Relaxed structures: YScPt

Films of YScPt with (10-10) faces were cut to different thicknesses. Each has the bulk's composition, and bare surfaces. Indices refer to the conventional cell of the ordered crystal (P-62m). The in-plane lattice was held at the bulk's, and all atoms relaxed.

YScPt (P-62m), relaxed in PBEsol:
{"group": "P-62m", "cell": {"a": 7.043, "c": 4.584}, "sites": [["Pt", "1b", 0, 0, 0.5], ["Pt", "2c", "1/3", "2/3", 0], ["Sc", "3f", 0, 0.7441, 0], ["Y", "3g", 0, 0.4118, 0.5]]}

The (10-10) surface of YScPt (P-62m), 6.1 Å film, relaxed in r2SCAN:
9
Lattice="7.1008 0 0 0 4.6492 0 0 0 18.0196" pbc="T T F"
Y 5.333 0 6.546
Pt 6.975 2.325 7.197
Sc 2.573 2.325 7.394
Y 0.627 0 9.01
Pt 3.51 0 9.01
Sc 5.156 2.325 9.01
Sc 2.573 2.325 10.626
Pt 6.975 2.325 10.823
Y 5.333 0 11.474

The (10-10) surface of YScPt (P-62m), 6.1 Å film, relaxed in PBEsol:
9
Lattice="7.0431 0 0 0 4.5843 0 0 0 18.0196" pbc="T T F"
Y 5.298 0 6.562
Pt 6.923 2.292 7.215
Sc 2.559 2.292 7.418
Y 0.604 0 9.01
Pt 3.465 0 9.01
Sc 5.109 2.292 9.01
Sc 2.559 2.292 10.601
Pt 6.923 2.292 10.804
Y 5.298 0 11.457

The (10-10) surface of YScPt (P-62m), 12.2 Å film, relaxed in r2SCAN:
18
Lattice="7.1008 0 0 0 4.6492 0 0 0 24.1134" pbc="T T F"
Y 5.449 0 6.52
Sc 2.644 2.325 7.298
Pt 7.066 2.325 7.294
Pt 3.57 0 8.775
Y 0.654 0 8.999
Sc 5.263 2.325 9.072
Sc 2.509 2.325 10.51
Pt 7.012 2.325 11.145
Y 4.89 0 11.494
Y 1.339 0 12.62
Pt 3.461 2.325 12.968
Sc 6.059 2.325 13.603
Sc 1.712 2.325 15.042
Y 4.205 0 15.114
Pt 0.019 0 15.339
Pt 3.515 2.325 16.82
Sc 6.194 2.325 16.816
Y 1.899 0 17.593

The (10-10) surface of YScPt (P-62m), 12.2 Å film, relaxed in PBEsol:
18
Lattice="7.0431 0 0 0 4.5843 0 0 0 24.1134" pbc="T T F"
Y 5.407 0 6.576
Sc 2.636 2.292 7.321
Pt 7.012 2.292 7.341
Pt 3.545 0 8.783
Y 0.645 0 9.014
Sc 5.219 2.292 9.124
Sc 2.478 2.292 10.485
Pt 6.954 2.292 11.18
Y 4.841 0 11.52
Y 1.319 0 12.594
Pt 3.433 2.292 12.933
Sc 5.999 2.292 13.628
Sc 1.698 2.292 14.99
Y 4.166 0 15.099
Pt 0.023 0 15.33
Pt 3.49 2.292 16.772
Sc 6.158 2.292 16.792
Y 1.886 0 17.537

The (10-10) surface of YScPt (P-62m), 18.3 Å film, relaxed in r2SCAN:
27
Lattice="7.1008 0 0 0 4.6492 0 0 0 30.2072" pbc="T T F"
Y 5.451 0 6.492
Sc 2.634 2.325 7.27
Pt 7.061 2.325 7.276
Pt 3.566 0 8.754
Y 0.66 0 8.99
Sc 5.243 2.325 9.031
Sc 2.547 2.325 10.496
Pt 7.039 2.325 11.062
Y 4.938 0 11.48
Y 1.42 0 12.588
Pt 3.533 2.325 13.001
Sc 6.16 2.325 13.538
Y 4.161 0 15.104
Pt 7.099 0 15.104
Sc 1.848 2.325 15.104
Sc 6.16 2.325 16.67
Pt 3.533 2.325 17.206
Y 1.42 0 17.619
Y 4.938 0 18.728
Pt 7.039 2.325 19.145
Sc 2.547 2.325 19.711
Y 0.66 0 21.217
Sc 5.243 2.325 21.176
Pt 3.566 0 21.453
Sc 2.634 2.325 22.937
Pt 7.061 2.325 22.931
Y 5.451 0 23.716

The (10-10) surface of YScPt (P-62m), 18.3 Å film, relaxed in PBEsol:
27
Lattice="7.0431 0 0 0 4.5843 0 0 0 30.2072" pbc="T T F"
Y 5.412 0 6.574
Sc 2.628 2.292 7.328
Pt 7.011 2.292 7.349
Pt 3.541 0 8.797
Y 0.65 0 9.04
Sc 5.2 2.292 9.101
Sc 2.533 2.292 10.51
Pt 6.996 2.292 11.097
Y 4.896 0 11.525
Y 1.404 0 12.6
Pt 3.492 2.292 13.013
Sc 6.104 2.292 13.554
Y 4.113 0 15.104
Pt 7.025 0 15.104
Sc 1.814 2.292 15.104
Sc 6.104 2.292 16.653
Pt 3.492 2.292 17.194
Y 1.404 0 17.607
Y 4.896 0 18.682
Pt 6.996 2.292 19.111
Sc 2.533 2.292 19.697
Sc 5.2 2.292 21.106
Y 0.65 0 21.167
Pt 3.541 0 21.41
Sc 2.628 2.292 22.879
Pt 7.011 2.292 22.859
Y 5.412 0 23.633
